Crystal record: Ga5BN4As2 (P3m1)

This crystal was derived from Ga5AlN4As2 (P3m1; itself made from GaN by substitution) by replacing Al by B.

r2SCAN: meta-GGA DFT (VASP), gave the structure
PBEsol: plane-wave DFT (VASP), relaxed for itself
PET-MAD-S 1.6: machine-learned potential, relaxed for itself

Computing times, on virtual CPUs of a shared Intel Xeon server
Method | k-points | One run
r2SCAN (VASP) | 11×11×2 | 4.1 min on 2 CPUs
PBEsol (VASP) | 11×11×2 | 3.8 min on 1 CPU
HSE06 (VASP) | 6×6×1 | 5.2 min on 12 CPUs
PET-MAD-S 1.6 | n/a | under 1 s on 1 CPU
One run is the wall time to compute the 12-atom cell from scratch, at fixed geometry with those k-points, plus any analysis of its bands, orbitals and charges, which differs between methods.

The crystal is trigonal (P3m1). Its primitive cell in extended XYZ format, in Å:
12
Lattice="0 2.8882 1.6675 0 -2.8882 1.6675 16.8029 0 0" pbc="T T T"
N 15.132 -0.963 1.668
N 8.913 -0.963 1.668
N 0.884 0.963 1.668
N 3.459 -0.963 1.668
B 5.044 -0.963 1.668
Ga 14.556 0.963 1.668
Ga 10.848 -0.963 1.668
Ga 8.294 0.963 1.668
Ga 2.845 0.963 1.668
Ga 0.298 -0.963 1.668
As 12.1 0.963 1.668
As 5.844 0.963 1.668

B has 3 As at 2.08 and 1 N at 1.59 Å.

Formation energy (eV/atom): r2SCAN gives −0.332, PBEsol gives −0.286, PET-MAD-S 1.6 gives −0.344
Volume per atom (Å³): r2SCAN gives 13.49, PBEsol gives 13.39, PET-MAD-S 1.6 gives 13.36
Bulk modulus (GPa): PET-MAD-S 1.6 gives 140

It has no band gap in r2SCAN.

At 0 K, PET-MAD-S 1.6 finds no imaginary vibration in a supercell of 48 atoms.